Relaxed structures: Ag5Al7

In Ag5Al7, one Al atom in 14 (next to 7 Ag and 5 Al) was replaced by Si or Sn. All runs used one cell of 24 atoms, in which the atoms and the lattice relaxed.

Ag5Al7 (P2/m), relaxed in r2SCAN+rVV10:
{"group": "P2/m", "cell": {"a": 5.754, "b": 3.948, "c": 9.033, "beta": 108.53}, "sites": [["Ag", "1a", 0, 0, 0], ["Ag", "1f", 0, 0.5, 0.5], ["Ag", "1h", 0.5, 0.5, 0.5], ["Ag", "2m", 0.1625, 0, 0.3257], ["Al", "1d", 0.5, 0, 0], ["Al", "2m", 0.3301, 0, 0.6591], ["Al", "2n", 0.1726, 0.5, 0.8315], ["Al", "2n", 0.3412, 0.5, 0.169]]}

Ag5Al7 (P2/m), relaxed in HSE03:
{"group": "P2/m", "cell": {"a": 5.853, "b": 3.981, "c": 9.108, "beta": 108.7}, "sites": [["Ag", "1a", 0, 0, 0], ["Ag", "1f", 0, 0.5, 0.5], ["Ag", "1h", 0.5, 0.5, 0.5], ["Ag", "2m", 0.1623, 0, 0.3256], ["Al", "1d", 0.5, 0, 0], ["Al", "2m", 0.3308, 0, 0.6595], ["Al", "2n", 0.1739, 0.5, 0.8316], ["Al", "2n", 0.3423, 0.5, 0.1691]]}

Ag5Al7 (P2/m), relaxed in HSE06:
{"group": "P2/m", "cell": {"a": 5.857, "b": 3.974, "c": 9.096, "beta": 108.76}, "sites": [["Ag", "1a", 0, 0, 0], ["Ag", "1f", 0, 0.5, 0.5], ["Ag", "1h", 0.5, 0.5, 0.5], ["Ag", "2m", 0.1623, 0, 0.3256], ["Al", "1d", 0.5, 0, 0], ["Al", "2m", 0.3309, 0, 0.6596], ["Al", "2n", 0.174, 0.5, 0.8316], ["Al", "2n", 0.3424, 0.5, 0.1691]]}

Si substituting for Al (next to 7 Ag and 5 Al) in Ag5Al7 (P2/m), 1 in 14, relaxed in r2SCAN:
24
Lattice="5.7666 -0.0048 3.9271 -5.7666 0.0048 3.9271 2.8903 -8.6549 0" pbc="T T T"
Al 1.407 -7.201 1.95
Ag 1.449 -4.328 1.933
Al 4.371 -7.204 1.976
Ag -1.439 -4.327 1.99
Al -1.49 -1.464 1.981
Al 1.491 -1.463 1.952
Al 5.77 -8.655 3.927
Al 0.009 -8.624 3.927
Ag -2.875 -5.87 3.927
Ag 2.88 -5.853 3.927
Al 0.023 -5.708 3.927
Al 5.749 -5.702 3.927
Al 2.888 -2.965 3.927
Si -2.876 -2.852 3.927
Ag 0.062 -2.813 3.927
Ag 5.714 -2.812 3.927
Ag -5.749 -0.009 3.927
Ag -0.021 -0.011 3.927
Al 1.407 -7.201 5.905
Al 4.371 -7.204 5.879
Ag -1.439 -4.327 5.864
Ag 1.449 -4.328 5.921
Al -1.49 -1.464 5.873
Al 1.491 -1.463 5.902

Si substituting for Al (next to 7 Ag and 5 Al) in Ag5Al7 (P2/m), 1 in 14, relaxed in PBEsol:
24
Lattice="5.7508 -0.0034 3.9261 -5.7508 0.0034 3.9261 2.8803 -8.5864 0" pbc="T T T"
Al 1.409 -7.131 1.946
Ag 1.445 -4.291 1.932
Al 1.48 -1.465 1.946
Al 4.35 -7.133 1.976
Ag -1.437 -4.29 1.991
Al -1.481 -1.466 1.987
Al 0.007 -8.557 3.926
Al 5.752 -8.584 3.926
Ag -2.868 -5.812 3.926
Ag 2.871 -5.808 3.926
Al 0.027 -5.624 3.926
Al 5.727 -5.61 3.926
Al 2.88 -2.981 3.926
Si -2.871 -2.911 3.926
Ag 0.061 -2.791 3.926
Ag 5.698 -2.784 3.926
Ag -5.734 -0.004 3.926
Ag -0.019 -0.012 3.926
Al 1.409 -7.131 5.906
Al 4.35 -7.133 5.876
Ag -1.437 -4.29 5.862
Ag 1.445 -4.291 5.92
Al -1.481 -1.466 5.865
Al 1.48 -1.465 5.906

Si substituting for Al (next to 7 Ag and 5 Al) in Ag5Al7 (P2/m), 1 in 14, relaxed in r2SCAN+rVV10:
24
Lattice="5.7488 -0.0045 3.9171 -5.7488 0.0045 3.9171 2.881 -8.6218 0" pbc="T T T"
Al 1.404 -7.173 1.944
Ag 1.444 -4.311 1.929
Al 1.484 -1.458 1.948
Al 4.355 -7.175 1.97
Ag -1.435 -4.31 1.984
Al -1.484 -1.459 1.976
Al 0.008 -8.593 3.917
Al 5.752 -8.621 3.917
Ag -2.866 -5.841 3.917
Ag 2.872 -5.827 3.917
Al 0.023 -5.684 3.917
Al 5.73 -5.677 3.917
Al 2.88 -2.956 3.917
Si -2.868 -2.852 3.917
Ag 0.06 -2.806 3.917
Ag 5.699 -2.804 3.917
Ag -5.732 -0.008 3.917
Ag -0.02 -0.011 3.917
Al 1.404 -7.173 5.89
Al 4.355 -7.175 5.864
Ag -1.435 -4.31 5.85
Ag 1.444 -4.311 5.905
Al -1.484 -1.459 5.859
Al 1.484 -1.458 5.887

Si substituting for Al (next to 7 Ag and 5 Al) in Ag5Al7 (P2/m), 1 in 14, relaxed in HSE03:
24
Lattice="5.8316 -0.0049 3.9446 -5.8316 0.0049 3.9446 2.9231 -8.7055 0" pbc="T T T"
Ag 1.466 -4.352 1.939
Al 1.416 -7.242 1.954
Al 4.428 -7.245 1.989
Ag -1.456 -4.352 2.001
Al -1.517 -1.477 1.999
Al 1.517 -1.476 1.953
Al 0.01 -8.67 3.945
Al 5.835 -8.705 3.945
Ag -2.906 -5.901 3.945
Ag 2.91 -5.888 3.945
Al 0.026 -5.738 3.945
Al 5.811 -5.724 3.945
Al 2.921 -2.983 3.945
Si -2.909 -2.893 3.945
Ag 0.068 -2.827 3.945
Ag 5.775 -2.823 3.945
Ag -5.814 -0.004 3.945
Ag -0.021 -0.011 3.945
Al 1.416 -7.242 5.935
Al 4.428 -7.245 5.901
Ag -1.456 -4.352 5.888
Al -1.517 -1.477 5.89
Al 1.517 -1.476 5.936
Ag 1.466 -4.352 5.951

Si substituting for Al (next to 7 Ag and 5 Al) in Ag5Al7 (P2/m), 1 in 14, relaxed in HSE06:
24
Lattice="5.8265 -0.0042 3.9381 -5.8265 0.0042 3.9381 2.9195 -8.7018 0" pbc="T T T"
Al 1.413 -7.239 1.95
Ag 1.464 -4.35 1.935
Al 1.517 -1.476 1.949
Al 4.424 -7.242 1.986
Ag -1.455 -4.349 1.999
Al -1.518 -1.478 1.997
Al 0.009 -8.665 3.938
Al 5.828 -8.701 3.938
Ag -2.904 -5.9 3.938
Ag 2.907 -5.887 3.938
Al 0.026 -5.736 3.938
Al 5.804 -5.718 3.938
Al 2.919 -2.982 3.938
Si -2.906 -2.9 3.938
Ag 0.068 -2.824 3.938
Ag 5.769 -2.818 3.938
Ag -5.808 -0.004 3.938
Ag -0.022 -0.011 3.938
Al 1.413 -7.239 5.927
Al 4.424 -7.242 5.89
Ag -1.455 -4.349 5.877
Ag 1.464 -4.35 5.941
Al -1.518 -1.478 5.879
Al 1.517 -1.476 5.927

Sn substituting for Al (next to 7 Ag and 5 Al) in Ag5Al7 (P2/m), 1 in 14, relaxed in r2SCAN:
24
Lattice="5.7647 -0.0056 3.9758 -5.7647 0.0056 3.9758 2.8906 -8.7953 0" pbc="T T T"
Al -1.47 -1.415 1.931
Al 1.407 -7.31 1.989
Al 4.37 -7.311 2.002
Ag 1.423 -4.463 2.036
Ag 4.352 -4.468 2.037
Al 1.471 -1.417 2.047
Al 0.003 -8.709 3.976
Al 5.775 -8.723 3.976
Ag -2.882 -6.004 3.976
Ag 2.886 -5.996 3.976
Al -0.013 -5.803 3.976
Al 5.785 -5.796 3.976
Sn -2.875 -3.011 3.976
Al 2.889 -3.02 3.976
Ag 0.086 -2.844 3.976
Ag 5.691 -2.845 3.976
Ag -5.716 -0.01 3.976
Ag -0.051 -0.017 3.976
Al 4.37 -7.311 5.95
Ag 1.423 -4.463 5.916
Ag 4.352 -4.468 5.914
Al 1.471 -1.417 5.904
Al 1.407 -7.31 5.963
Al -1.47 -1.415 6.021

Sn substituting for Al (next to 7 Ag and 5 Al) in Ag5Al7 (P2/m), 1 in 14, relaxed in PBEsol:
24
Lattice="5.7611 -0.0048 3.9744 -5.7611 0.0048 3.9744 2.8877 -8.7002 0" pbc="T T T"
Al -1.455 -1.42 1.928
Al 1.415 -7.218 1.99
Al 4.356 -7.22 2.001
Ag 1.421 -4.409 2.029
Ag 4.347 -4.413 2.027
Al 1.461 -1.423 2.051
Al 0.004 -8.615 3.974
Al 5.773 -8.627 3.974
Ag -2.886 -5.938 3.974
Ag 2.887 -5.92 3.974
Al -0.015 -5.695 3.974
Al 5.779 -5.69 3.974
Sn -2.877 -2.997 3.974
Al 2.887 -3.043 3.974
Ag 0.078 -2.818 3.974
Ag 5.69 -2.821 3.974
Ag -5.707 -0.014 3.974
Ag -0.05 -0.015 3.974
Al 4.356 -7.22 5.948
Ag 1.421 -4.409 5.919
Ag 4.347 -4.413 5.922
Al 1.461 -1.423 5.898
Al 1.415 -7.218 5.959
Al -1.455 -1.42 6.02

Sn substituting for Al (next to 7 Ag and 5 Al) in Ag5Al7 (P2/m), 1 in 14, relaxed in r2SCAN+rVV10:
24
Lattice="5.7482 -0.005 3.9645 -5.7482 0.005 3.9645 2.8815 -8.7535 0" pbc="T T T"
Al -1.46 -1.414 1.927
Al 1.405 -7.273 1.983
Al 4.355 -7.274 1.997
Ag 1.418 -4.438 2.029
Ag 4.338 -4.442 2.028
Al 1.465 -1.415 2.042
Al 0.004 -8.67 3.964
Al 5.759 -8.686 3.964
Ag -2.876 -5.971 3.964
Ag 2.879 -5.961 3.964
Al -0.014 -5.771 3.964
Al 5.767 -5.765 3.964
Sn -2.87 -2.997 3.964
Al 2.88 -3.009 3.964
Ag 0.077 -2.835 3.964
Ag 5.678 -2.836 3.964
Ag -5.699 -0.01 3.964
Ag -0.048 -0.016 3.964
Al 1.405 -7.273 5.946
Al 4.355 -7.274 5.932
Ag 1.418 -4.438 5.9
Ag 4.338 -4.442 5.901
Al 1.465 -1.415 5.887
Al -1.46 -1.414 6.002

Sn substituting for Al (next to 7 Ag and 5 Al) in Ag5Al7 (P2/m), 1 in 14, relaxed in HSE03:
24
Lattice="5.8178 -0.0085 3.998 -5.8178 0.0085 3.998 2.9216 -8.8627 0" pbc="T T T"
Al -1.491 -1.425 1.941
Al 1.418 -7.366 2.001
Al 4.419 -7.369 2.011
Ag 1.439 -4.498 2.046
Ag 4.395 -4.503 2.046
Al 1.492 -1.43 2.058
Al 0.007 -8.777 3.998
Al 5.83 -8.78 3.998
Ag -2.908 -6.047 3.998
Ag 2.916 -6.046 3.998
Al -0.011 -5.84 3.998
Al 5.838 -5.832 3.998
Al 2.919 -3.051 3.998
Sn -2.896 -3.047 3.998
Ag 0.088 -2.863 3.998
Ag 5.751 -2.865 3.998
Ag -5.768 -0.004 3.998
Ag -0.051 -0.018 3.998
Ag 4.395 -4.503 5.95
Al 1.492 -1.43 5.938
Al 1.418 -7.366 5.995
Al 4.419 -7.369 5.985
Ag 1.439 -4.498 5.95
Al -1.491 -1.425 6.055

Sn substituting for Al (next to 7 Ag and 5 Al) in Ag5Al7 (P2/m), 1 in 14, relaxed in HSE06:
24
Lattice="5.8095 -0.0073 3.9935 -5.8095 0.0073 3.9935 2.9156 -8.858 0" pbc="T T T"
Al -1.491 -1.425 1.94
Al 1.413 -7.362 1.999
Al 4.412 -7.364 2.009
Ag 1.436 -4.495 2.044
Ag 4.387 -4.499 2.044
Al 1.491 -1.43 2.055
Al 0.005 -8.774 3.993
Al 5.82 -8.773 3.993
Ag -2.905 -6.046 3.993
Ag 2.911 -6.045 3.993
Al -0.011 -5.837 3.993
Al 5.829 -5.824 3.993
Sn -2.893 -3.051 3.993
Al 2.915 -3.052 3.993
Ag 0.086 -2.859 3.993
Ag 5.743 -2.859 3.993
Ag -5.761 -0.005 3.993
Ag -0.051 -0.018 3.993
Ag 1.436 -4.495 5.943
Ag 4.387 -4.499 5.943
Al 1.491 -1.43 5.932
Al 1.413 -7.362 5.988
Al 4.412 -7.364 5.978
Al -1.491 -1.425 6.047
